Relaxed structures: InAlO3

In InAlO3, every Al atom was replaced by Sc or Ga. Each began in the structure of InAlO3, and the atoms and the lattice relaxed within its symmetry.

InGaO3 (R3c), held on the lattice of InAlO3, relaxed in PBE (Quantum ESPRESSO):
{"group": "R3c", "cell": {"a": 5.192, "c": 13.503}, "sites": [["Ga", "6a", 0, 0, 0.1462], ["In", "6a", 0, 0, 0.367], ["O", "18b", 0.0173, 0.3917, 0.4123]]}
